Relaxed structures: Ti6WIr5

Superlattices of Ti6WIr5 and Ta6WIr5 were built with (001) interfaces. Each has n planes of Ti and then n of Ta, and n was varied. Each stands free: its atoms and lattice relaxed, so the two kinds of layer share one in-plane lattice. The two pure crystals are given unstrained, in the same structure.

Ti6WIr5 (Cmmm), relaxed in r2SCAN (our DFT code):
{"group": "Cmmm", "cell": {"a": 4.303, "b": 12.916, "c": 6.454}, "sites": [["Ir", "2c", 0, 0.5, 0.5], ["Ir", "4i", 0, 0.1691, 0], ["Ir", "4j", 0, 0.1665, 0.5], ["Ti", "4k", 0, 0, 0.2458], ["Ti", "8n", 0, 0.3336, 0.2474], ["W", "2b", 0, 0.5, 0]]}

Ti6WIr5 (Cmmm), relaxed in PBEsol (VASP):
{"group": "Cmmm", "cell": {"a": 4.284, "b": 12.856, "c": 6.389}, "sites": [["Ir", "2c", 0, 0.5, 0.5], ["Ir", "4i", 0, 0.169, 0], ["Ir", "4j", 0, 0.1665, 0.5], ["Ti", "4k", 0, 0, 0.246], ["Ti", "8n", 0, 0.3339, 0.2477], ["W", "2b", 0, 0.5, 0]]}

Ti6WIr5 (Cmmm), relaxed in HISS (our DFT code):
{"group": "Cmmm", "cell": {"a": 4.247, "b": 12.749, "c": 6.522}, "sites": [["Ir", "2c", 0, 0.5, 0.5], ["Ir", "4i", 0, 0.17, 0], ["Ir", "4j", 0, 0.1665, 0.5], ["Ti", "4k", 0, 0, 0.2453], ["Ti", "8n", 0, 0.3325, 0.2469], ["W", "2b", 0, 0.5, 0]]}

Ti6WIr5 (Cmmm), relaxed in HSE06 (our DFT code):
{"group": "Cmmm", "cell": {"a": 4.263, "b": 12.795, "c": 6.526}, "sites": [["Ir", "2c", 0, 0.5, 0.5], ["Ir", "4i", 0, 0.1697, 0], ["Ir", "4j", 0, 0.1664, 0.5], ["Ti", "4k", 0, 0, 0.245], ["Ti", "8n", 0, 0.3327, 0.2469], ["W", "2b", 0, 0.5, 0]]}

Ta3Ti3WIr5 (Cmm2), 1 + 1 superlattice, relaxed in PBEsol (VASP):
{"group": "Cmm2", "cell": {"a": 4.215, "b": 12.693, "c": 6.85}, "sites": [["Ir", "2b", 0, 0.5, 0.5167], ["Ir", "4e", 0, 0.1661, 0.5202], ["Ir", "4e", 0, 0.1708, 0.9732], ["Ta", "2a", 0, 0, 0.2469], ["Ta", "4e", 0, 0.3293, 0.2473], ["Ti", "2a", 0, 0, 0.7592], ["Ti", "4e", 0, 0.3353, 0.7514], ["W", "2b", 0, 0.5, 0.9931]]}

Ta3Ti3WIr5 (Cmm2), 1 + 1 superlattice, relaxed in HISS (our DFT code):
{"group": "Cmm2", "cell": {"a": 4.23, "b": 12.709, "c": 6.825}, "sites": [["Ir", "2b", 0, 0.5, 0.5146], ["Ir", "4e", 0, 0.1664, 0.5254], ["Ir", "4e", 0, 0.171, 0.9663], ["Ta", "2a", 0, 0, 0.2475], ["Ta", "4e", 0, 0.3257, 0.2467], ["Ti", "2a", 0, 0, 0.7606], ["Ti", "4e", 0, 0.3355, 0.751], ["W", "2b", 0, 0.5, 0.9985]]}

Ta3Ti3WIr5 (Cmm2), 1 + 1 superlattice, relaxed in HSE06 (our DFT code):
{"group": "Cmm2", "cell": {"a": 4.235, "b": 12.742, "c": 6.853}, "sites": [["Ir", "2b", 0, 0.5, 0.516], ["Ir", "4e", 0, 0.1662, 0.5237], ["Ir", "4e", 0, 0.1711, 0.9681], ["Ta", "2a", 0, 0, 0.2471], ["Ta", "4e", 0, 0.3267, 0.2468], ["Ti", "2a", 0, 0, 0.7608], ["Ti", "4e", 0, 0.3354, 0.751], ["W", "2b", 0, 0.5, 0.997]]}

Ta3Ti3WIr5 (Cmmm), 2 + 2 superlattice, relaxed in PBEsol (VASP):
{"group": "Cmmm", "cell": {"a": 4.221, "b": 12.703, "c": 13.674}, "sites": [["Ir", "2b", 0, 0.5, 0], ["Ir", "2c", 0, 0.5, 0.5], ["Ir", "4i", 0, 0.1647, 0], ["Ir", "4j", 0, 0.1668, 0.5], ["Ir", "8n", 0, 0.1709, 0.2713], ["Ta", "4k", 0, 0, 0.1346], ["Ta", "8n", 0, 0.3308, 0.1343], ["Ti", "4k", 0, 0, 0.3779], ["Ti", "8n", 0, 0.3353, 0.3811], ["W", "4l", 0, 0.5, 0.2625]]}

Ta3Ti3WIr5 (Cmmm), 2 + 2 superlattice, relaxed in HSE06 (our DFT code):
{"group": "Cmmm", "cell": {"a": 4.241, "b": 12.755, "c": 13.681}, "sites": [["Ir", "2b", 0, 0.5, 0], ["Ir", "2c", 0, 0.5, 0.5], ["Ir", "4i", 0, 0.164, 0], ["Ir", "4j", 0, 0.1668, 0.5], ["Ir", "8n", 0, 0.171, 0.2751], ["Ta", "4k", 0, 0, 0.1335], ["Ta", "8n", 0, 0.3295, 0.1349], ["Ti", "4k", 0, 0, 0.3772], ["Ti", "8n", 0, 0.3356, 0.3809], ["W", "4l", 0, 0.5, 0.2618]]}

Ta6WIr5 (Cmmm), unstable to distortion according to a learned potential, relaxed in PBEsol (VASP):
{"group": "Cmmm", "cell": {"a": 4.063, "b": 12.2, "c": 7.686}, "sites": [["Ir", "2c", 0, 0.5, 0.5], ["Ir", "4i", 0, 0.1681, 0], ["Ir", "4j", 0, 0.1675, 0.5], ["Ta", "4k", 0, 0, 0.2571], ["Ta", "8n", 0, 0.3317, 0.2502], ["W", "2b", 0, 0.5, 0]]}

Ta6WIr5 (Cmmm), unstable to distortion according to a learned potential, relaxed in HISS (our DFT code):
{"group": "Cmmm", "cell": {"a": 4.14, "b": 12.612, "c": 7.339}, "sites": [["Ir", "2c", 0, 0.5, 0.5], ["Ir", "4i", 0, 0.173, 0], ["Ir", "4j", 0, 0.1658, 0.5], ["Ta", "4k", 0, 0, 0.2447], ["Ta", "8n", 0, 0.333, 0.2472], ["W", "2b", 0, 0.5, 0]]}

Ta6WIr5 (Cmmm), unstable to distortion according to a learned potential, relaxed in HSE06 (our DFT code):
{"group": "Cmmm", "cell": {"a": 4.141, "b": 12.623, "c": 7.378}, "sites": [["Ir", "2c", 0, 0.5, 0.5], ["Ir", "4i", 0, 0.1731, 0], ["Ir", "4j", 0, 0.1658, 0.5], ["Ta", "4k", 0, 0, 0.2446], ["Ta", "8n", 0, 0.3329, 0.2477], ["W", "2b", 0, 0.5, 0]]}
